Relaxed structures: Nb2W2S5Se3

In Nb2W2S5Se3, one Se atom in 9 (site 2 of 3) was replaced by Br, I or Bi. All runs used one cell of 36 atoms, in which the atoms and the lattice relaxed.

Br substituting for Se (site 2 of 3) in Nb2W2S5Se3 (P3m1), 1 in 9, relaxed in PBE+D3(BJ):
{"group": "P31m", "cell": {"a": 5.661, "c": 24.622}, "sites": [["Br", "1a", 0, 0, 0.8074], ["Nb", "1a", 0, 0, 0.1327], ["Nb", "2b", "1/3", "2/3", 0.1326], ["Nb", "3c", 0, 0.6633, 0.881], ["S", "1a", 0, 0, 0.3117], ["S", "1a", 0, 0, 0.4363], ["S", "1a", 0, 0, 0.9431], ["S", "2b", "1/3", "2/3", 0.3117], ["S", "2b", "1/3", "2/3", 0.4363], ["S", "2b", "1/3", "2/3", 0.9441], ["S", "3c", 0, 0.6666, 0.1956], ["S", "3c", 0, 0.6667, 0.5542], ["Se", "2b", "1/3", "2/3", 0.8094], ["Se", "3c", 0, 0.6661, 0.685], ["Se", "3c", 0, 0.6668, 0.0611], ["W", "1a", 0, 0, 0.6159], ["W", "2b", "1/3", "2/3", 0.6159], ["W", "3c", 0, 0.6667, 0.3741]]}

I substituting for Se (site 2 of 3) in Nb2W2S5Se3 (P3m1), 1 in 9, relaxed in PBE+D3(BJ):
{"group": "P31m", "cell": {"a": 5.675, "c": 24.78}, "sites": [["I", "1a", 0, 0, 0.8025], ["Nb", "1a", 0, 0, 0.1336], ["Nb", "2b", "1/3", "2/3", 0.1334], ["Nb", "3c", 0, 0.6622, 0.8842], ["S", "1a", 0, 0, 0.3114], ["S", "1a", 0, 0, 0.435], ["S", "1a", 0, 0, 0.9451], ["S", "2b", "1/3", "2/3", 0.3114], ["S", "2b", "1/3", "2/3", 0.435], ["S", "2b", "1/3", "2/3", 0.9469], ["S", "3c", 0, 0.6665, 0.196], ["S", "3c", 0, 0.6672, 0.5524], ["Se", "2b", "1/3", "2/3", 0.8131], ["Se", "3c", 0, 0.6646, 0.6822], ["Se", "3c", 0, 0.6669, 0.0625], ["W", "1a", 0, 0, 0.614], ["W", "2b", "1/3", "2/3", 0.6135], ["W", "3c", 0, 0.6667, 0.3732]]}

Bi substituting for Se (site 2 of 3) in Nb2W2S5Se3 (P3m1), 1 in 9, relaxed in PBE+D3(BJ):
{"group": "P31m", "cell": {"a": 5.623, "c": 25.122}, "sites": [["Bi", "1a", 0, 0, 0.7939], ["Nb", "1a", 0, 0, 0.1355], ["Nb", "2b", "1/3", "2/3", 0.1351], ["Nb", "3c", 0, 0.6669, 0.8891], ["S", "1a", 0, 0, 0.3106], ["S", "1a", 0, 0, 0.4334], ["S", "1a", 0, 0, 0.9497], ["S", "2b", "1/3", "2/3", 0.3106], ["S", "2b", "1/3", "2/3", 0.4334], ["S", "2b", "1/3", "2/3", 0.9511], ["S", "3c", 0, 0.6664, 0.1974], ["S", "3c", 0, 0.6674, 0.5495], ["Se", "2b", "1/3", "2/3", 0.8155], ["Se", "3c", 0, 0.6646, 0.6785], ["Se", "3c", 0, 0.667, 0.0649], ["W", "1a", 0, 0, 0.6109], ["W", "2b", "1/3", "2/3", 0.6102], ["W", "3c", 0, 0.6667, 0.372]]}
